Relaxed structures: KHInBP2O9

In KHInBP2O9, a fraction x of the K atoms was replaced by Rb. Every composition used one cell of 30 atoms with 2 of these sites, and the atoms and the lattice relaxed.

KHInBP2O9 (P-1), relaxed in PBE (VASP):
{"group": "P-1", "cell": {"a": 5.352, "b": 8.454, "c": 8.495, "alpha": 88.54, "beta": 87.14, "gamma": 80.04}, "sites": [["B", "2i", 0.1061, 0.4361, 0.773], ["H", "2i", 0.3939, 0.4658, 0.6171], ["In", "2i", 0.284, 0.7929, 0.6901], ["K", "2i", 0.2821, 0.8814, 0.1713], ["O", "2i", 0.0302, 0.3246, 0.6609], ["O", "2i", 0.0331, 0.7921, 0.9058], ["O", "2i", 0.074, 0.1496, 0.4233], ["O", "2i", 0.1282, 0.4637, 0.1684], ["O", "2i", 0.2489, 0.3407, 0.9007], ["O", "2i", 0.2806, 0.5337, 0.6927], ["O", "2i", 0.2877, 0.0468, 0.6781], ["O", "2i", 0.4368, 0.2023, 0.1346], ["O", "2i", 0.4577, 0.2625, 0.5144], ["P", "2i", 0.19, 0.3013, 0.0783], ["P", "2i", 0.2151, 0.1907, 0.564]]}

RbHInBP2O9 (P-1), relaxed in PBE (VASP):
{"group": "P-1", "cell": {"a": 5.413, "b": 8.521, "c": 8.589, "alpha": 87.45, "beta": 86.86, "gamma": 80.22}, "sites": [["B", "2i", 0.1108, 0.434, 0.7765], ["H", "2i", 0.3917, 0.4661, 0.6185], ["In", "2i", 0.2855, 0.7905, 0.6858], ["O", "2i", 0.0315, 0.7878, 0.8961], ["O", "2i", 0.0403, 0.3233, 0.6663], ["O", "2i", 0.065, 0.158, 0.43], ["O", "2i", 0.1237, 0.4683, 0.1688], ["O", "2i", 0.2462, 0.3412, 0.9071], ["O", "2i", 0.2836, 0.0441, 0.6764], ["O", "2i", 0.2851, 0.5314, 0.6959], ["O", "2i", 0.4333, 0.2112, 0.1429], ["O", "2i", 0.4553, 0.2617, 0.5147], ["P", "2i", 0.1883, 0.3061, 0.0848], ["P", "2i", 0.2138, 0.1917, 0.5664], ["Rb", "2i", 0.2799, 0.8802, 0.1677]]}
